Relaxed structures: Ba3Sr3Mg2

In Ba3Sr3Mg2, a fraction x of the Sr atoms was replaced by Ca. Every composition used one cell of 16 atoms with 6 of these sites, and the atoms and the lattice relaxed.

Ba3Sr3Mg2 (C2/m), relaxed in r2SCAN (VASP):
{"group": "C2/m", "cell": {"a": 8.529, "b": 22.173, "c": 6.023, "beta": 134.91}, "sites": [["Ba", "2c", 0, 0, 0.5], ["Ba", "4g", 0, 0.1511, 0], ["Mg", "4h", 0, 0.2484, 0.5], ["Sr", "2d", 0, 0.5, 0.5], ["Sr", "4g", 0, 0.3445, 0]]}

Ba3Sr3Mg2 (C2/m), relaxed in PBEsol (Quantum ESPRESSO):
{"group": "C2/m", "cell": {"a": 8.345, "b": 21.401, "c": 5.896, "beta": 134.95}, "sites": [["Ba", "2a", 0, 0, 0], ["Ba", "4h", 0, 0.1491, 0.5], ["Mg", "4g", 0, 0.2488, 0], ["Sr", "2b", 0, 0.5, 0], ["Sr", "4h", 0, 0.3474, 0.5]]}

Ba6Sr5CaMg4 (C2/m), relaxed in PBEsol (Quantum ESPRESSO):
{"group": "C2/m", "cell": {"a": 8.312, "b": 21.222, "c": 8.308, "beta": 90.05}, "sites": [["Ba", "2a", 0, 0, 0], ["Ba", "2d", 0, 0.5, 0.5], ["Ba", "8j", 0.2482, 0.1479, 0.2513], ["Ca", "2c", 0, 0, 0.5], ["Mg", "4g", 0, 0.2489, 0], ["Mg", "4h", 0, 0.2524, 0.5], ["Sr", "2b", 0, 0.5, 0], ["Sr", "8j", 0.2485, 0.1513, 0.7484]]}

Ba3SrCa2Mg2 (Immm), relaxed in r2SCAN (VASP):
{"group": "Immm", "cell": {"a": 5.903, "b": 5.906, "c": 21.421}, "sites": [["Ba", "2a", 0, 0, 0], ["Ba", "4j", 0, 0.5, 0.1493], ["Ca", "4j", 0, 0.5, 0.3422], ["Mg", "4i", 0, 0, 0.2486], ["Sr", "2c", 0, 0, 0.5]]}

Ba3SrCa2Mg2 (started in Immm), relaxed in PBEsol (Quantum ESPRESSO):
{"group": "C2/m", "cell": {"a": 8.194, "b": 20.666, "c": 5.79, "beta": 134.92}, "sites": [["Ba", "2a", 0, 0, 0], ["Ba", "4h", 0, 0.3522, 0.5], ["Ca", "4h", 0, 0.1555, 0.5], ["Mg", "4g", 0, 0.2488, 0], ["Sr", "2b", 0, 0.5, 0]]}

Ba6SrCa5Mg4 (C2/m), relaxed in PBEsol (Quantum ESPRESSO):
{"group": "C2/m", "cell": {"a": 8.161, "b": 20.525, "c": 8.155, "beta": 90.27}, "sites": [["Ba", "2a", 0, 0, 0], ["Ba", "2d", 0, 0.5, 0.5], ["Ba", "8j", 0.2478, 0.3533, 0.2485], ["Ca", "2b", 0, 0.5, 0], ["Ca", "8j", 0.2486, 0.3457, 0.7514], ["Mg", "4g", 0, 0.2476, 0], ["Mg", "4h", 0, 0.2509, 0.5], ["Sr", "2c", 0, 0, 0.5]]}

Ba3Ca3Mg2 (C2/m), relaxed in r2SCAN (VASP):
{"group": "C2/m", "cell": {"a": 8.285, "b": 21.06, "c": 5.844, "beta": 134.84}, "sites": [["Ba", "2a", 0, 0, 0], ["Ba", "4h", 0, 0.3529, 0.5], ["Ca", "2b", 0, 0.5, 0], ["Ca", "4h", 0, 0.1556, 0.5], ["Mg", "4g", 0, 0.2475, 0]]}

Ba3Ca3Mg2 (C2/m), relaxed in PBEsol (Quantum ESPRESSO):
{"group": "C2/m", "cell": {"a": 8.121, "b": 20.38, "c": 5.723, "beta": 134.8}, "sites": [["Ba", "2a", 0, 0, 0], ["Ba", "4h", 0, 0.3545, 0.5], ["Ca", "2b", 0, 0.5, 0], ["Ca", "4h", 0, 0.1531, 0.5], ["Mg", "4g", 0, 0.2479, 0]]}
